Relaxed structures: K3Ta2BiO9

In K3Ta2BiO9, every Bi atom was replaced by P, As, Nb or Sb. Each began in the structure of K3Ta2BiO9, and the atoms and the lattice relaxed within its symmetry.

K3Ta2BiO9 (P-3m1), relaxed in optB88-vdW (VASP):
{"group": "P-3m1", "cell": {"a": 5.763, "c": 7.068}, "sites": [["Bi", "1b", 0, 0, 0.5], ["K", "1a", 0, 0, 0], ["K", "2d", "1/3", "2/3", 0.3351], ["O", "3e", 0, 0.5, 0], ["O", "6i", 0.1715, 0.3429, 0.6751], ["Ta", "2d", "1/3", "2/3", 0.8394]]}

K3Ta2BiO9 (P-3m1), relaxed in r2SCAN+D3(BJ)-ATM (our DFT code):
{"group": "P-3m1", "cell": {"a": 5.705, "c": 6.994}, "sites": [["Bi", "1b", 0, 0, 0.5], ["K", "1a", 0, 0, 0], ["K", "2d", "1/3", "2/3", 0.3346], ["O", "3e", 0, 0.5, 0], ["O", "6i", 0.1709, 0.3418, 0.6739], ["Ta", "2d", "1/3", "2/3", 0.8386]]}

K3Ta2PO9 (P-3m1), relaxed in PBEsol (our DFT code):
{"group": "P-3m1", "cell": {"a": 5.398, "c": 6.624}, "sites": [["K", "1a", 0, 0, 0], ["K", "2d", "1/3", "2/3", 0.33], ["O", "3e", 0, 0.5, 0], ["O", "6i", 0.1536, 0.3071, 0.6505], ["P", "1b", 0, 0, 0.5], ["Ta", "2d", "1/3", "2/3", 0.8165]]}

K3Ta2PO9 (P-3m1), relaxed in optB88-vdW (VASP):
{"group": "P-3m1", "cell": {"a": 5.443, "c": 6.679}, "sites": [["K", "1a", 0, 0, 0], ["K", "2d", "1/3", "2/3", 0.3303], ["O", "3e", 0, 0.5, 0], ["O", "6i", 0.1536, 0.3071, 0.6505], ["P", "1b", 0, 0, 0.5], ["Ta", "2d", "1/3", "2/3", 0.8168]]}

K3Ta2PO9 (P-3m1), relaxed in r2SCAN+D3(BJ)-ATM (our DFT code):
{"group": "P-3m1", "cell": {"a": 5.394, "c": 6.62}, "sites": [["K", "1a", 0, 0, 0], ["K", "2d", "1/3", "2/3", 0.3304], ["O", "3e", 0, 0.5, 0], ["O", "6i", 0.1534, 0.3067, 0.6503], ["P", "1b", 0, 0, 0.5], ["Ta", "2d", "1/3", "2/3", 0.8165]]}

K3Ta2AsO9 (P-3m1), relaxed in PBEsol (our DFT code):
{"group": "P-3m1", "cell": {"a": 5.503, "c": 6.741}, "sites": [["As", "1b", 0, 0, 0.5], ["K", "1a", 0, 0, 0], ["K", "2d", "1/3", "2/3", 0.3324], ["O", "3e", 0, 0.5, 0], ["O", "6i", 0.1601, 0.3202, 0.6584], ["Ta", "2d", "1/3", "2/3", 0.8242]]}

K3Ta2AsO9 (P-3m1), relaxed in optB88-vdW (VASP):
{"group": "P-3m1", "cell": {"a": 5.554, "c": 6.804}, "sites": [["As", "1b", 0, 0, 0.5], ["K", "1a", 0, 0, 0], ["K", "2d", "1/3", "2/3", 0.333], ["O", "3e", 0, 0.5, 0], ["O", "6i", 0.1605, 0.3209, 0.6589], ["Ta", "2d", "1/3", "2/3", 0.8249]]}

K3Ta2AsO9 (P-3m1), relaxed in r2SCAN+D3(BJ)-ATM (our DFT code):
{"group": "P-3m1", "cell": {"a": 5.494, "c": 6.731}, "sites": [["As", "1b", 0, 0, 0.5], ["K", "1a", 0, 0, 0], ["K", "2d", "1/3", "2/3", 0.3325], ["O", "3e", 0, 0.5, 0], ["O", "6i", 0.1596, 0.3192, 0.6578], ["Ta", "2d", "1/3", "2/3", 0.8238]]}

K3Ta2NbO9 (P-3m1), relaxed in r2SCAN (our DFT code):
{"group": "P-3m1", "cell": {"a": 5.646, "c": 6.915}, "sites": [["K", "1a", 0, 0, 0], ["K", "2d", "1/3", "2/3", 0.3341], ["Nb", "1b", 0, 0, 0.5], ["O", "3e", 0, 0.5, 0], ["O", "6i", 0.1668, 0.3337, 0.6669], ["Ta", "2d", "1/3", "2/3", 0.8337]]}

K3Ta2NbO9 (P-3m1), relaxed in PBEsol (our DFT code):
{"group": "P-3m1", "cell": {"a": 5.637, "c": 6.904}, "sites": [["K", "1a", 0, 0, 0], ["K", "2d", "1/3", "2/3", 0.3341], ["Nb", "1b", 0, 0, 0.5], ["O", "3e", 0, 0.5, 0], ["O", "6i", 0.1667, 0.3334, 0.6667], ["Ta", "2d", "1/3", "2/3", 0.8335]]}

K3Ta2NbO9 (P-3m1), relaxed in optB88-vdW (VASP):
{"group": "P-3m1", "cell": {"a": 5.679, "c": 6.955}, "sites": [["K", "1a", 0, 0, 0], ["K", "2d", "1/3", "2/3", 0.334], ["Nb", "1b", 0, 0, 0.5], ["O", "3e", 0, 0.5, 0], ["O", "6i", 0.1666, 0.3332, 0.6665], ["Ta", "2d", "1/3", "2/3", 0.8334]]}

K3Ta2NbO9 (P-3m1), relaxed in r2SCAN+D3(BJ)-ATM (our DFT code):
{"group": "P-3m1", "cell": {"a": 5.636, "c": 6.903}, "sites": [["K", "1a", 0, 0, 0], ["K", "2d", "1/3", "2/3", 0.3341], ["Nb", "1b", 0, 0, 0.5], ["O", "3e", 0, 0.5, 0], ["O", "6i", 0.1668, 0.3337, 0.6669], ["Ta", "2d", "1/3", "2/3", 0.8337]]}

K3Ta2SbO9 (P-3m1), relaxed in PBEsol (our DFT code):
{"group": "P-3m1", "cell": {"a": 5.627, "c": 6.891}, "sites": [["K", "1a", 0, 0, 0], ["K", "2d", "1/3", "2/3", 0.333], ["O", "3e", 0, 0.5, 0], ["O", "6i", 0.1668, 0.3335, 0.6673], ["Sb", "1b", 0, 0, 0.5], ["Ta", "2d", "1/3", "2/3", 0.8328]]}

K3Ta2SbO9 (P-3m1), relaxed in optB88-vdW (VASP):
{"group": "P-3m1", "cell": {"a": 5.672, "c": 6.945}, "sites": [["K", "1a", 0, 0, 0], ["K", "2d", "1/3", "2/3", 0.3334], ["O", "3e", 0, 0.5, 0], ["O", "6i", 0.1667, 0.3335, 0.6673], ["Sb", "1b", 0, 0, 0.5], ["Ta", "2d", "1/3", "2/3", 0.8329]]}

K3Ta2SbO9 (P-3m1), relaxed in r2SCAN+D3(BJ)-ATM (our DFT code):
{"group": "P-3m1", "cell": {"a": 5.617, "c": 6.879}, "sites": [["K", "1a", 0, 0, 0], ["K", "2d", "1/3", "2/3", 0.333], ["O", "3e", 0, 0.5, 0], ["O", "6i", 0.1663, 0.3326, 0.6666], ["Sb", "1b", 0, 0, 0.5], ["Ta", "2d", "1/3", "2/3", 0.8323]]}
